Relaxed structures: HfRu

In strained HfRu, one Ru atom in 16 was replaced by Ag or Au. All runs used one cell of 32 atoms, in which the atoms and the lattice normal to the strained plane relaxed.

Ag substituting for Ru in HfRu (Cmmm), under -2% of biaxial strain in the (110) plane, 1 in 16, relaxed in PBEsol:
{"group": "Immm", "cell": {"a": 8.897, "b": 9.289, "c": 12.582}, "sites": [["Ag", "2c", 0, 0, 0.5], ["Hf", "8l", 0, 0.2482, 0.1248], ["Hf", "8l", 0, 0.2528, 0.3742], ["Hf", "8m", 0.2455, 0.5, 0.1265], ["Hf", "8m", 0.2489, 0, 0.1246], ["Ru", "2a", 0, 0, 0], ["Ru", "2b", 0, 0.5, 0.5], ["Ru", "2d", 0, 0.5, 0], ["Ru", "4i", 0, 0, 0.251], ["Ru", "4j", 0, 0.5, 0.2504], ["Ru", "8k", 0.25, 0.25, 0.25], ["Ru", "8n", 0.2492, 0.2493, 0]]}

Au substituting for Ru in HfRu (Cmmm), under -2% of biaxial strain in the (110) plane, 1 in 16, relaxed in PBEsol:
{"group": "Immm", "cell": {"a": 8.897, "b": 9.3, "c": 12.582}, "sites": [["Au", "2c", 0, 0, 0.5], ["Hf", "8l", 0, 0.2482, 0.1248], ["Hf", "8l", 0, 0.2536, 0.374], ["Hf", "8m", 0.2448, 0.5, 0.1267], ["Hf", "8m", 0.2487, 0, 0.1246], ["Ru", "2a", 0, 0, 0], ["Ru", "2b", 0, 0.5, 0.5], ["Ru", "2d", 0, 0.5, 0], ["Ru", "4i", 0, 0, 0.2511], ["Ru", "4j", 0, 0.5, 0.2505], ["Ru", "8k", 0.25, 0.25, 0.25], ["Ru", "8n", 0.2489, 0.2489, 0]]}
